Monoclinic PdV2Se6 from first principles

PdV2Se6 was derived from PdV2Te6 (C2/m) by replacing Te by Se.

VASP relaxed the cell in r2SCAN+D3(BJ), with PBE PAW potentials (V_sv, Se, Pd), a 500 eV cutoff, Gaussian smearing of 0.1 eV. A copy was also relaxed with rev-vdW-DF2 (VASP).

Computing times, on virtual CPUs of a shared Intel Xeon server
Method | k-points | One run
r2SCAN+D3(BJ) (VASP) | 9×9×4 | not given
r2SCAN+D3(BJ) (GPAW) | 9×9×4 | 9.7 min on 8 CPUs
rev-vdW-DF2 (VASP) | 9×9×4 | not given
PBEsol+DMFT (w2dynamics) | 10×10×4 | not given
One run is the wall time to compute the 9-atom cell from scratch, at fixed geometry with those k-points, plus any analysis of its bands, orbitals and charges, which differs between methods. DMFT's k-points and times are for primitive cells, which can have fewer atoms, and one run covers its bands and all the iterations of its loop.

The density of states is a broadened average over interpolated bands, and can be 20% or more from the value at the Fermi level itself.

Method | Formation energy (eV/atom) | Volume per atom (Å³) | Density of states at E_F (states/eV per atom)
r2SCAN+D3(BJ) | −0.608 | 19.85 | 0.65
rev-vdW-DF2 | −0.551 | 19.70 | 0.69

It has no band gap in r2SCAN+D3(BJ), and the states at the Fermi level are mainly V d. Dynamical mean-field theory (PBEsol+DMFT in w2dynamics; U = 5.1 eV and J = 0.7 eV on Pd d; U = 4.9 eV and J = 0.64 eV on V d; a static U of 3 eV on Se p) describes the paramagnet at 600 K. Such results depend on U and J, and some true Mott insulators stay metals. The paramagnet is a metal whose quasiparticles are damped, so its mass enhancement is rough. It has a mass enhancement of 1.6 and no large unscreened d moment.

data_PdV2Se6
_symmetry_space_group_name_H-M 'C2/m'
_symmetry_Int_Tables_number 12
_cell_length_a 12.955
_cell_length_b 3.415
_cell_length_c 8.31
_cell_angle_alpha 90
_cell_angle_beta 103.64
_cell_angle_gamma 90
loop_
_atom_site_label
_atom_site_fract_x
_atom_site_fract_y
_atom_site_fract_z
V1 0.3135 0 0.6387
Pd1 0 0 0
Se1 0.0408 0 0.3106
Se2 0.3203 0 0.3496
Se3 0.6459 0 0.0491